Relaxed structures: VGe2

One point defect at a time was put into VGe2: V vacancy; B interstitial; O interstitial. The perfect cell has 27 atoms. Its lattice was held, and the atoms relaxed.

A neutral V vacancy in VGe2 (I4/mmm), 27-atom cell, relaxed in r2SCAN:
{"group": "I4/mmm", "cell": {"a": 9.779, "c": 8.175}, "sites": [["Ge", "4e", 0, 0, 0.3458], ["Ge", "16m", 0.1665, 0.1665, 0.1622], ["Ge", "16n", 0, 0.3347, 0.3405], ["V", "8h", 0.1651, 0.1651, 0.5], ["V", "8i", 0, 0.3319, 0]]}

A neutral V vacancy in VGe2 (I4/mmm), 27-atom cell, relaxed in PBEsol:
{"group": "I4/mmm", "cell": {"a": 9.714, "c": 8.167}, "sites": [["Ge", "4e", 0, 0, 0.3457], ["Ge", "16m", 0.1653, 0.1653, 0.1613], ["Ge", "16n", 0, 0.3344, 0.3399], ["V", "8h", 0.1654, 0.1654, 0.5], ["V", "8i", 0, 0.3339, 0]]}

A neutral V vacancy in VGe2 (I4/mmm), 27-atom cell, relaxed in r2SCAN+D3(BJ):
{"group": "I4/mmm", "cell": {"a": 9.715, "c": 8.125}, "sites": [["Ge", "4e", 0, 0, 0.3452], ["Ge", "16m", 0.1659, 0.1659, 0.162], ["Ge", "16n", 0, 0.3346, 0.34], ["V", "8h", 0.1653, 0.1653, 0.5], ["V", "8i", 0, 0.3321, 0]]}

A neutral B interstitial in VGe2 (I4/mmm), 27-atom cell, relaxed in r2SCAN:
{"group": "I-4m2", "cell": {"a": 9.779, "c": 8.175}, "sites": [["B", "2b", 0, 0, 0.5], ["Ge", "4f", 0, 0.5, 0.0879], ["Ge", "8i", 0, 0.1663, 0.0872], ["Ge", "8i", 0, 0.1917, 0.4037], ["Ge", "16j", 0.1647, 0.3309, 0.9083], ["V", "2d", 0, 0.5, 0.75], ["V", "8h", 0.1672, 0.3328, 0.25], ["V", "8i", 0, 0.1626, 0.7452]]}

A neutral B interstitial in VGe2 (I4/mmm), 27-atom cell, relaxed in PBEsol:
{"group": "I-4m2", "cell": {"a": 9.714, "c": 8.167}, "sites": [["B", "2b", 0, 0, 0.5], ["Ge", "4f", 0, 0.5, 0.0875], ["Ge", "8i", 0, 0.1659, 0.0879], ["Ge", "8i", 0, 0.1925, 0.4047], ["Ge", "16j", 0.1644, 0.3303, 0.9082], ["V", "2d", 0, 0.5, 0.75], ["V", "8h", 0.1672, 0.3328, 0.25], ["V", "8i", 0, 0.1622, 0.7437]]}

A neutral B interstitial in VGe2 (I4/mmm), 27-atom cell, relaxed in r2SCAN+D3(BJ):
{"group": "I-4m2", "cell": {"a": 9.715, "c": 8.125}, "sites": [["B", "2b", 0, 0, 0.5], ["Ge", "4f", 0, 0.5, 0.0875], ["Ge", "8i", 0, 0.1663, 0.087], ["Ge", "8i", 0, 0.1919, 0.404], ["Ge", "16j", 0.1647, 0.3308, 0.9085], ["V", "2d", 0, 0.5, 0.75], ["V", "8h", 0.1672, 0.3328, 0.25], ["V", "8i", 0, 0.1626, 0.745]]}

A neutral O interstitial in VGe2 (I4/mmm), 27-atom cell, relaxed in r2SCAN:
{"group": "I-4m2", "cell": {"a": 9.779, "c": 8.175}, "sites": [["Ge", "4f", 0, 0.5, 0.0872], ["Ge", "8i", 0, 0.1663, 0.0882], ["Ge", "8i", 0, 0.1964, 0.4047], ["Ge", "16j", 0.1649, 0.3304, 0.9081], ["O", "2b", 0, 0, 0.5], ["V", "2d", 0, 0.5, 0.75], ["V", "8h", 0.1669, 0.3331, 0.25], ["V", "8i", 0, 0.1655, 0.7507]]}

A neutral O interstitial in VGe2 (I4/mmm), 27-atom cell, relaxed in PBEsol:
{"group": "I-4m2", "cell": {"a": 9.714, "c": 8.167}, "sites": [["Ge", "4f", 0, 0.5, 0.0871], ["Ge", "8i", 0, 0.166, 0.0886], ["Ge", "8i", 0, 0.1967, 0.4057], ["Ge", "16j", 0.1647, 0.3301, 0.908], ["O", "2b", 0, 0, 0.5], ["V", "2d", 0, 0.5, 0.75], ["V", "8h", 0.1671, 0.3329, 0.25], ["V", "8i", 0, 0.1651, 0.7497]]}

A neutral O interstitial in VGe2 (I4/mmm), 27-atom cell, relaxed in r2SCAN+D3(BJ):
{"group": "I-4m2", "cell": {"a": 9.715, "c": 8.125}, "sites": [["Ge", "4f", 0, 0.5, 0.0869], ["Ge", "8i", 0, 0.1663, 0.088], ["Ge", "8i", 0, 0.1965, 0.4051], ["Ge", "16j", 0.1649, 0.3303, 0.9083], ["O", "2b", 0, 0, 0.5], ["V", "2d", 0, 0.5, 0.75], ["V", "8h", 0.1669, 0.3331, 0.25], ["V", "8i", 0, 0.1653, 0.7503]]}
